Relaxed structures: Mg2CeSi2

The amount of Sr in Mg2CeSi2 was varied, by putting it in place of one Ce atom in cells of 30 and 20 atoms. In each cell the atoms and the lattice relaxed.

Sr substituting for Ce in Mg2CeSi2 (P4/mmm), 16.7% Sr, spin-polarized, relaxed in PBEsol:
{"group": "C2/m", "cell": {"a": 14.302, "b": 8.4, "c": 12.315, "beta": 124.07}, "sites": [["Ce", "2b", 0, 0.5, 0], ["Ce", "4i", 0.1645, 0, 0.6654], ["Ce", "4i", 0.1655, 0.5, 0.6653], ["Mg", "4f", 0.25, 0.25, 0.5], ["Mg", "4i", 0.0843, 0.5, 0.3349], ["Mg", "4i", 0.0845, 0, 0.3339], ["Mg", "4i", 0.2493, 0, 0.0011], ["Mg", "8j", 0.0822, 0.2521, 0.8334], ["Si", "8j", 0.0326, 0.2504, 0.4341], ["Si", "8j", 0.1374, 0.2547, 0.2359], ["Si", "8j", 0.2034, 0.2553, 0.1041], ["Sr", "2a", 0, 0, 0]]}

Sr substituting for Ce in Mg2CeSi2 (P4/mmm), 25% Sr, spin-polarized, relaxed in PBEsol:
{"group": "I4/mmm", "cell": {"a": 8.432, "c": 11.581}, "sites": [["Ce", "2b", 0, 0, 0.5], ["Ce", "4c", 0, 0.5, 0], ["Mg", "16n", 0, 0.2512, 0.2486], ["Si", "16m", 0.2452, 0.2452, 0.4011], ["Sr", "2a", 0, 0, 0]]}
